Computed properties of Sn3PbF4Br4 (Cm)

Sn3PbF4Br4 was derived from SnFBr (P21/m) by replacing 25% of the Sn by Pb in an ordered pattern.

rVV10: plane-wave DFT (our DFT code), gave the structure
HSE06: hybrid DFT (VASP), at the rVV10 geometry
r2SCAN+rVV10: meta-GGA DFT (our DFT code), relaxed for itself

Computing times, on virtual CPUs of a shared AMD EPYC server
Method | k-points | One run
rVV10 (our DFT code) | 5×4×4 | 60 s on 1 CPU
r2SCAN+rVV10 (our DFT code) | 5×4×4 | 79 s on 1 CPU
DD-RSH-CAM (VASP) | 3×2×2 | not given
HSE06 (VASP) | 3×2×2 | not given
One run is the wall time to compute the 12-atom cell from scratch, at fixed geometry with those k-points, plus any analysis of its bands, orbitals and charges, which differs between methods. One run of DD-RSH-CAM (VASP) leaves out the run for its permittivity.

Spin-orbit coupling is left out of the properties listed below, though the crystal holds Pb. The formation energy's elemental references include the Br2 molecule. The geometry comes from the rVV10 functional, which tends to make lattice constants too large, by up to about 3%.

The crystal is monoclinic (Cm). Its primitive cell in extended XYZ format, in Å:
12
Lattice="3.8187 0 5.5559 -6.0821 4.4604 0.4219 -6.0821 -4.4604 0.4219" pbc="T T T"
F -2.271 -1.115 5.217
F -2.31 3.345 5.273
F -6.007 -3.376 1.102
F -6.007 1.146 1.102
Br -2.646 -1.115 1.81
Br -8.751 -1.115 2.288
Br 0.329 1.167 4.121
Br -5.753 1.063 4.543
Pb -5.799 -1.115 2.157
Sn -5.827 3.345 1.959
Sn -2.514 -3.306 4.412
Sn -2.514 1.076 4.412

Property | rVV10 | HSE06 | r2SCAN+rVV10
Band gap (eV) | 2.17 | 3.03 | 2.67
Formation energy (eV/atom) | −1.766 | n/a | −1.777
Volume per atom (Å³) | 26.32 | n/a | 25.72
Bulk modulus (GPa) | 22 | n/a | n/a
Harmonic-mean electron mass (m_e) | 0.322 | n/a | 0.321
Harmonic-mean hole mass (m_e) | n/a | n/a | 0.91

In rVV10 the gap is indirect; the valence edge is mainly Br p and Sn s; the conduction edge is mainly Sn p and Pb p.

At 0 K, rVV10 finds no imaginary vibration at the zone centre, though r2SCAN+rVV10 finds almost no stiffness against one strain.